Relaxed structures: Na3AsS4

In Na3AsS4, a fraction x of the As atoms was replaced by P. Every composition used one cell of 16 atoms with 2 of these sites, and the atoms and the lattice relaxed.

Na3AsS4 (Pmn21), relaxed in HSE06 (VASP):
{"group": "Pmn2_1", "cell": {"a": 8.589, "b": 7.408, "c": 6.841}, "sites": [["As", "2a", 0, 0.187, 0.5306], ["Na", "2a", 0, 0.8545, 0.015], ["Na", "4b", 0.2404, 0.6874, 0.528], ["S", "2a", 0, 0.1904, 0.8459], ["S", "2a", 0, 0.9127, 0.4227], ["S", "4b", 0.2074, 0.3246, 0.4295]]}

Na3AsS4 (Pmn21), relaxed in N12 (VASP):
{"group": "Pmn2_1", "cell": {"a": 8.517, "b": 7.366, "c": 6.79}, "sites": [["As", "2a", 0, 0.1853, 0.5307], ["Na", "2a", 0, 0.8587, 0.0171], ["Na", "4b", 0.2409, 0.6832, 0.5263], ["S", "2a", 0, 0.1924, 0.8469], ["S", "2a", 0, 0.9097, 0.4251], ["S", "4b", 0.2087, 0.3218, 0.4283]]}

Na3AsS4 (Pmn21), relaxed in AM05 (SIESTA):
{"group": "Pmn2_1", "cell": {"a": 8.733, "b": 7.476, "c": 6.874}, "sites": [["As", "2a", 0, 0.1881, 0.5313], ["Na", "2a", 0, 0.858, 0.013], ["Na", "4b", 0.2396, 0.6882, 0.5264], ["S", "2a", 0, 0.1953, 0.8521], ["S", "2a", 0, 0.9095, 0.4227], ["S", "4b", 0.2094, 0.3264, 0.4286]]}

Na6AsPS8 (Pm), relaxed in PBEsol (GPAW):
{"group": "Pm", "cell": {"a": 6.763, "b": 8.469, "c": 7.332, "beta": 90.3}, "sites": [["As", "1b", 0.967, 0.5, 0.1895], ["Na", "1a", 0.9878, 0, 0.1422], ["Na", "1b", 0.4847, 0.5, 0.8516], ["Na", "2c", 0.4731, 0.2334, 0.3113], ["Na", "2c", 0.969, 0.2545, 0.6908], ["P", "1a", 0.4719, 0, 0.8103], ["S", "1a", 0.169, 0, 0.8115], ["S", "1a", 0.5812, 0, 0.0724], ["S", "1b", 0.0753, 0.5, 0.9104], ["S", "1b", 0.6459, 0.5, 0.194], ["S", "2c", 0.0706, 0.2879, 0.3297], ["S", "2c", 0.567, 0.1997, 0.6772]]}

Na6AsPS8 (Pm), relaxed in N12 (VASP):
{"group": "Pm", "cell": {"a": 6.754, "b": 8.435, "c": 7.286, "beta": 90.27}, "sites": [["As", "1b", 0.9668, 0.5, 0.1876], ["Na", "1a", 0.9851, 0, 0.1406], ["Na", "1b", 0.4804, 0.5, 0.8527], ["Na", "2c", 0.4735, 0.2349, 0.3136], ["Na", "2c", 0.9702, 0.2529, 0.6888], ["P", "1a", 0.4727, 0, 0.8124], ["S", "1a", 0.1734, 0, 0.8121], ["S", "1a", 0.5783, 0, 0.0735], ["S", "1b", 0.0713, 0.5, 0.9091], ["S", "1b", 0.6492, 0.5, 0.1935], ["S", "2c", 0.0706, 0.2896, 0.3259], ["S", "2c", 0.568, 0.1977, 0.6808]]}

Na6AsPS8 (Pm), relaxed in AM05 (SIESTA):
{"group": "Pm", "cell": {"a": 6.834, "b": 8.636, "c": 7.385, "beta": 90.48}, "sites": [["As", "1b", 0.9664, 0.5, 0.1899], ["Na", "1a", 0.9897, 0, 0.1397], ["Na", "1b", 0.484, 0.5, 0.8536], ["Na", "2c", 0.4747, 0.2333, 0.3097], ["Na", "2c", 0.9687, 0.253, 0.6923], ["P", "1a", 0.472, 0, 0.8099], ["S", "1a", 0.1698, 0, 0.8084], ["S", "1a", 0.5803, 0, 0.0728], ["S", "1b", 0.0714, 0.5, 0.9077], ["S", "1b", 0.6441, 0.5, 0.1983], ["S", "2c", 0.0717, 0.2885, 0.33], ["S", "2c", 0.567, 0.1977, 0.6778]]}

Na3PS4 (Pmn21), relaxed in N12 (VASP):
{"group": "Pmn2_1", "cell": {"a": 8.326, "b": 7.231, "c": 6.72}, "sites": [["Na", "2a", 0, 0.8591, 0.0183], ["Na", "4b", 0.2405, 0.6884, 0.5291], ["P", "2a", 0, 0.1894, 0.53], ["S", "2a", 0, 0.1926, 0.8305], ["S", "2a", 0, 0.926, 0.4273], ["S", "4b", 0.2004, 0.3211, 0.4324]]}

Na3PS4 (Pmn21), relaxed in AM05 (SIESTA):
{"group": "Pmn2_1", "cell": {"a": 8.505, "b": 7.306, "c": 6.82}, "sites": [["Na", "2a", 0, 0.8573, 0.0146], ["Na", "4b", 0.2404, 0.6946, 0.5313], ["P", "2a", 0, 0.1925, 0.5299], ["S", "2a", 0, 0.1945, 0.8325], ["S", "2a", 0, 0.927, 0.4241], ["S", "4b", 0.2004, 0.3263, 0.4328]]}
